Relaxed structures: Ti6CN5

Biaxial strain was applied to Ti6CN5 in the (100) plane. Positive strain is tensile. Indices refer to the conventional cell of the ordered crystal (C2/m). On the cubic axes of the simpler crystal in which C and N aren't told apart, (100) is of the type {111}. The atoms and the rest of the lattice relaxed, so that the only stress is the imposed one.

Ti6CN5 (C2/m), relaxed in r2SCAN (VASP):
{"group": "C2/m", "cell": {"a": 5.213, "b": 9.026, "c": 5.213, "beta": 109.52}, "sites": [["C", "2a", 0, 0, 0], ["N", "2d", 0, 0.5, 0.5], ["N", "4g", 0, 0.3332, 0], ["N", "4h", 0, 0.1661, 0.5], ["Ti", "4i", 0.2462, 0, 0.7575], ["Ti", "8j", 0.2459, 0.1641, 0.2498]]}

Ti6CN5 (C2/m), +0.75% biaxial strain in the (100) plane, relaxed in r2SCAN (VASP):
{"group": "C2/m", "cell": {"a": 5.197, "b": 9.093, "c": 5.252, "beta": 109.74}, "sites": [["C", "2a", 0, 0, 0], ["N", "2d", 0, 0.5, 0.5], ["N", "4g", 0, 0.3331, 0], ["N", "4h", 0, 0.166, 0.5], ["Ti", "4i", 0.2459, 0, 0.7579], ["Ti", "8j", 0.2458, 0.1639, 0.2497]]}

Ti6CN5 (C2/m), +0.75% biaxial strain in the (100) plane, relaxed in PBE (Quantum ESPRESSO):
{"group": "C2/m", "cell": {"a": 5.205, "b": 9.107, "c": 5.259, "beta": 109.73}, "sites": [["C", "2a", 0, 0, 0], ["N", "2d", 0, 0.5, 0.5], ["N", "4g", 0, 0.3331, 0], ["N", "4h", 0, 0.166, 0.5], ["Ti", "4i", 0.2468, 0, 0.7568], ["Ti", "8j", 0.2464, 0.1644, 0.2496]]}

Ti6CN5 (C2/m), +1.5% biaxial strain in the (100) plane, relaxed in r2SCAN (VASP):
{"group": "C2/m", "cell": {"a": 5.182, "b": 9.161, "c": 5.291, "beta": 109.96}, "sites": [["C", "2d", 0, 0.5, 0.5], ["N", "2a", 0, 0, 0], ["N", "4g", 0, 0.3341, 0], ["N", "4h", 0, 0.1671, 0.5], ["Ti", "4i", 0.2456, 0.5, 0.2582], ["Ti", "8j", 0.2458, 0.3363, 0.7495]]}

Ti6CN5 (C2/m), +1.5% biaxial strain in the (100) plane, relaxed in PBE (Quantum ESPRESSO):
{"group": "C2/m", "cell": {"a": 5.189, "b": 9.175, "c": 5.298, "beta": 109.96}, "sites": [["C", "2a", 0, 0, 0], ["N", "2d", 0, 0.5, 0.5], ["N", "4g", 0, 0.333, 0], ["N", "4h", 0, 0.1659, 0.5], ["Ti", "4i", 0.2465, 0, 0.7571], ["Ti", "8j", 0.2463, 0.1642, 0.2495]]}

Ti6CN5 (C2/m), +2.25% biaxial strain in the (100) plane, relaxed in r2SCAN (VASP):
{"group": "C2/m", "cell": {"a": 5.167, "b": 9.229, "c": 5.33, "beta": 110.18}, "sites": [["C", "2d", 0, 0.5, 0.5], ["N", "2a", 0, 0, 0], ["N", "4g", 0, 0.3342, 0], ["N", "4h", 0, 0.1672, 0.5], ["Ti", "4i", 0.2453, 0.5, 0.2585], ["Ti", "8j", 0.2458, 0.3365, 0.7494]]}

Ti6CN5 (C2/m), +2.25% biaxial strain in the (100) plane, relaxed in PBE (Quantum ESPRESSO):
{"group": "C2/m", "cell": {"a": 5.173, "b": 9.243, "c": 5.337, "beta": 110.18}, "sites": [["C", "2a", 0, 0, 0], ["N", "2d", 0, 0.5, 0.5], ["N", "4g", 0, 0.3329, 0], ["N", "4h", 0, 0.1658, 0.5], ["Ti", "4i", 0.2463, 0, 0.7574], ["Ti", "8j", 0.2464, 0.164, 0.2493]]}

Ti6CN5 (C2/m), +2.25% biaxial strain in the (100) plane, other dimensions held, relaxed in r2SCAN (VASP):
{"group": "C2/m", "cell": {"a": 5.226, "b": 9.229, "c": 5.33, "beta": 109.92}, "sites": [["C", "2a", 0, 0, 0], ["N", "2d", 0, 0.5, 0.5], ["N", "4g", 0, 0.333, 0], ["N", "4h", 0, 0.1657, 0.5], ["Ti", "4i", 0.2451, 0, 0.7591], ["Ti", "8j", 0.2453, 0.1634, 0.2496]]}

Ti6CN5 (C2/m), +2.25% biaxial strain in the (100) plane, other dimensions held, relaxed in PBE (Quantum ESPRESSO):
{"group": "C2/m", "cell": {"a": 5.234, "b": 9.243, "c": 5.337, "beta": 109.91}, "sites": [["C", "2d", 0, 0.5, 0.5], ["N", "2a", 0, 0, 0], ["N", "4g", 0, 0.3342, 0], ["N", "4h", 0, 0.1669, 0.5], ["Ti", "4i", 0.2461, 0.5, 0.258], ["Ti", "8j", 0.2457, 0.3361, 0.7495]]}
